Relaxed structures: Sc3P2

The amount of As in Sc3P2 was varied, by putting it in place of one P atom (8-fold site) in cells of 40 and 20 atoms. In each cell the atoms and the lattice relaxed.

Sc3P2 (Pnma), relaxed in HSE06:
{"group": "Pnma", "cell": {"a": 6.942, "b": 3.756, "c": 14.397}, "sites": [["P", "4c", 0.1237, 0.25, 0.7058], ["P", "4c", 0.2449, 0.75, 0.958], ["Sc", "4c", 0.0073, 0.25, 0.8967], ["Sc", "4c", 0.136, 0.75, 0.5684], ["Sc", "4c", 0.1649, 0.25, 0.2768]]}

Sc3P2 (Pnma), relaxed in HSE12s+SOC:
{"group": "Pnma", "cell": {"a": 6.959, "b": 3.753, "c": 14.385}, "sites": [["P", "4c", 0.1219, 0.25, 0.7062], ["P", "4c", 0.2458, 0.75, 0.9578], ["Sc", "4c", 0.007, 0.25, 0.8969], ["Sc", "4c", 0.1361, 0.75, 0.5686], ["Sc", "4c", 0.1656, 0.25, 0.2765]]}

As substituting for P (8-fold site) in Sc3P2 (Pnma), 6.25% As, relaxed in r2SCAN:
40
Lattice="0 -7.5647 0 6.9589 -3.7824 -0.0005 -0.0011 3.7824 14.4358" pbc="T T T"
P 5.274 -6.619 0.625
P 5.255 -2.837 0.607
Sc 2.534 -6.619 0.998
Sc 2.536 -2.837 0.99
Sc 6.904 -8.521 1.496
Sc 6.904 -4.717 1.496
P 2.593 -4.727 2.974
P 2.593 -0.946 2.974
Sc 4.612 -6.619 3.223
Sc 4.61 -2.837 3.219
Sc 1.131 -6.619 3.997
Sc 1.132 -2.837 3.998
P 6.072 -8.511 4.245
P 6.072 -4.727 4.245
Sc 3.424 -4.725 5.724
Sc 3.424 -0.949 5.724
Sc 6.017 -6.619 6.228
Sc 6.017 -2.837 6.228
P 1.782 -6.619 6.601
P 1.781 -2.837 6.604
P 5.18 -4.727 7.82
P 5.18 -0.947 7.82
Sc 0.948 -4.729 8.194
Sc 0.948 -0.944 8.194
Sc 3.534 -6.619 8.681
Sc 3.532 -2.837 8.697
P 0.863 -2.837 10.178
P 0.899 0.946 10.187
Sc 5.844 -4.688 10.421
Sc 5.844 -0.986 10.421
Sc 2.323 -4.696 11.216
Sc 2.323 -0.977 11.216
As 4.357 -6.619 11.471
P 4.356 -2.837 11.464
Sc 0.057 -2.837 12.958
Sc 0.065 0.946 12.953
Sc 4.418 -4.698 13.473
Sc 4.418 -0.975 13.473
P 1.699 -4.727 13.836
P 1.699 -0.946 13.836

As substituting for P (8-fold site) in Sc3P2 (Pnma), 6.25% As, relaxed in PBEsol:
40
Lattice="0 -7.5111 0 6.8476 -3.7555 0.0003 0.0007 3.7555 14.2677" pbc="T T T"
P 5.223 -6.572 0.618
P 5.2 -2.817 0.595
Sc 2.502 -6.572 0.973
Sc 2.503 -2.817 0.965
Sc 6.793 -8.461 1.5
Sc 6.793 -4.683 1.5
P 2.519 -4.693 2.922
P 2.519 -0.94 2.922
Sc 4.521 -6.572 3.173
Sc 4.519 -2.817 3.168
Sc 1.096 -6.572 3.964
Sc 1.096 -2.817 3.966
P 5.943 -8.451 4.215
P 5.943 -4.693 4.215
Sc 3.367 -4.691 5.637
Sc 3.367 -0.942 5.637
Sc 5.929 -6.572 6.169
Sc 5.929 -2.817 6.17
P 1.782 -6.572 6.526
P 1.781 -2.817 6.531
P 5.069 -4.693 7.725
P 5.069 -0.94 7.725
Sc 0.926 -4.697 8.085
Sc 0.926 -0.936 8.085
Sc 3.481 -6.572 8.599
Sc 3.479 -2.817 8.616
P 0.879 -2.817 10.039
P 0.923 0.939 10.05
Sc 5.769 -4.652 10.285
Sc 5.769 -0.981 10.285
Sc 2.304 -4.659 11.1
Sc 2.304 -0.974 11.1
As 4.318 -6.572 11.355
P 4.319 -2.817 11.352
Sc 0.065 -2.817 12.789
Sc 0.068 0.939 12.781
Sc 4.343 -4.662 13.333
Sc 4.343 -0.971 13.333
P 1.646 -4.695 13.679
P 1.646 -0.939 13.679

As substituting for P (8-fold site) in Sc3P2 (Pnma), 6.25% As, relaxed in HSE06:
40
Lattice="0 -7.5296 0 6.9539 -3.7648 -0.0012 -0.0024 3.7648 14.4104" pbc="T T T"
P 5.266 -6.588 0.624
P 5.244 -2.824 0.603
Sc 2.528 -6.588 0.998
Sc 2.53 -2.824 0.989
Sc 6.903 -8.485 1.491
Sc 6.903 -4.692 1.491
P 2.617 -4.705 2.969
P 2.617 -0.942 2.969
Sc 4.626 -6.588 3.22
Sc 4.622 -2.824 3.217
Sc 1.147 -6.588 3.987
Sc 1.148 -2.824 3.987
P 6.094 -8.472 4.236
P 6.094 -4.705 4.236
Sc 3.426 -4.701 5.715
Sc 3.426 -0.946 5.715
Sc 6.009 -6.588 6.214
Sc 6.009 -2.824 6.214
P 1.775 -6.588 6.59
P 1.773 -2.824 6.594
P 5.182 -4.705 7.804
P 5.182 -0.942 7.804
Sc 0.951 -4.708 8.182
Sc 0.951 -0.939 8.182
Sc 3.527 -6.588 8.666
Sc 3.525 -2.824 8.679
P 0.832 -2.824 10.161
P 0.873 0.941 10.17
Sc 5.824 -4.665 10.406
Sc 5.824 -0.982 10.406
Sc 2.303 -4.671 11.193
Sc 2.303 -0.976 11.193
P 4.326 -2.824 11.441
As 4.327 -6.588 11.455
Sc 0.048 -2.824 12.936
Sc 0.062 0.941 12.931
Sc 4.416 -4.673 13.447
Sc 4.416 -0.974 13.447
P 1.701 -4.705 13.812
P 1.701 -0.942 13.812

As substituting for P (8-fold site) in Sc3P2 (Pnma), 12.5% As, relaxed in r2SCAN:
20
Lattice="0 -3.7911 0 -6.969 0 0.0015 0.0031 0 -14.4482" pbc="T T T"
P -1.691 -2.843 -13.822
Sc -4.432 -2.843 -13.445
Sc -0.051 -0.948 -12.944
P -4.371 -0.948 -11.468
Sc -2.348 -2.843 -11.221
Sc -5.832 -2.843 -10.447
P -0.887 -0.948 -10.199
Sc -3.537 -0.948 -8.722
Sc -0.94 -2.843 -8.219
P -5.184 -2.843 -7.846
P -1.773 -0.948 -6.628
Sc -6.011 -0.948 -6.257
Sc -3.429 -2.843 -5.769
P -6.087 -2.843 -4.264
Sc -1.096 -0.948 -4.033
Sc -4.667 -0.948 -3.221
As -2.61 -2.843 -2.963
Sc -6.902 -2.843 -1.47
Sc -2.546 -0.948 -0.936
P -5.265 -0.948 -0.592

As substituting for P (8-fold site) in Sc3P2 (Pnma), 12.5% As, relaxed in PBEsol:
20
Lattice="0 -3.7659 0 -6.8589 0 0 -0.0001 0 -14.2788" pbc="T T T"
P -1.63 -2.824 -13.662
Sc -4.355 -2.824 -13.304
Sc -0.052 -0.941 -12.77
P -4.336 -0.941 -11.353
Sc -2.331 -2.824 -11.104
Sc -5.761 -2.824 -10.313
P -0.908 -0.941 -10.06
Sc -3.484 -0.941 -8.643
Sc -0.919 -2.824 -8.106
P -5.071 -2.824 -7.754
P -1.781 -0.941 -6.555
Sc -5.926 -0.941 -6.202
Sc -3.376 -2.824 -5.682
P -5.96 -2.824 -4.237
Sc -1.065 -0.941 -4.003
Sc -4.579 -0.941 -3.17
As -2.543 -2.824 -2.909
Sc -6.787 -2.824 -1.474
Sc -2.513 -0.941 -0.904
P -5.211 -0.941 -0.582

As substituting for P (8-fold site) in Sc3P2 (Pnma), 12.5% As, relaxed in HSE06:
20
Lattice="0 -3.7746 0 -6.9668 0 0.0029 0.0059 0 -14.4217" pbc="T T T"
P -1.693 -2.831 -13.796
Sc -4.434 -2.831 -13.42
Sc -0.043 -0.944 -12.921
P -4.342 -0.944 -11.446
Sc -2.329 -2.831 -11.197
Sc -5.812 -2.831 -10.43
P -0.858 -0.944 -10.181
Sc -3.527 -0.944 -8.705
Sc -0.943 -2.831 -8.204
P -5.184 -2.831 -7.831
P -1.766 -0.944 -6.615
Sc -6.001 -0.944 -6.244
Sc -3.432 -2.831 -5.757
P -6.111 -2.831 -4.254
Sc -1.109 -0.944 -4.023
Sc -4.682 -0.944 -3.219
As -2.633 -2.831 -2.956
Sc -6.907 -2.831 -1.467
Sc -2.542 -0.944 -0.934
P -5.261 -0.944 -0.589

As substituting for P (8-fold site) in Sc3P2 (Pnma), 12.5% As, relaxed in HSE12s+SOC:
20
Lattice="0 -3.7714 0 -6.985 0 0.0033 0.0069 0 -14.4088" pbc="T T T"
P -1.703 -2.829 -13.78
Sc -4.446 -2.829 -13.406
Sc -0.041 -0.943 -12.912
P -4.339 -0.943 -11.43
Sc -2.33 -2.829 -11.182
Sc -5.822 -2.829 -10.425
P -0.846 -0.943 -10.177
Sc -3.533 -0.943 -8.694
Sc -0.945 -2.829 -8.199
P -5.203 -2.829 -7.826
P -1.764 -0.943 -6.606
Sc -6.015 -0.943 -6.235
Sc -3.442 -2.829 -5.755
P -6.14 -2.829 -4.244
Sc -1.115 -0.943 -4.014
Sc -4.698 -0.943 -3.22
As -2.652 -2.829 -2.957
Sc -6.929 -2.829 -1.464
Sc -2.548 -0.943 -0.936
P -5.27 -0.943 -0.592
